Relaxed structures: Fe

Biaxial strain was applied to pure Fe in the (001) plane. Positive strain is tensile. The atoms and the rest of the lattice relaxed, so that the only stress is the imposed one.

Fe (I4/mmm), +0.8% biaxial strain in the (001) plane, spin-polarized, relaxed in PBE (VASP):
{"group": "I4/mmm", "cell": {"a": 2.437, "c": 3.662}, "sites": [["Fe", "2a", 0, 0, 0]]}

Fe (I4/mmm), +1.6% biaxial strain in the (001) plane, spin-polarized, relaxed in PBE (VASP):
{"group": "I4/mmm", "cell": {"a": 2.456, "c": 3.64}, "sites": [["Fe", "2a", 0, 0, 0]]}

Fe (I4/mmm), +2.4% biaxial strain in the (001) plane, spin-polarized, relaxed in PBE (VASP):
{"group": "I4/mmm", "cell": {"a": 2.475, "c": 3.619}, "sites": [["Fe", "2a", 0, 0, 0]]}

Fe (I4/mmm), +2.4% biaxial strain in the (001) plane, other dimensions held, spin-polarized, relaxed in PBE (VASP):
{"group": "I4/mmm", "cell": {"a": 2.475, "c": 3.685}, "sites": [["Fe", "2a", 0, 0, 0]]}
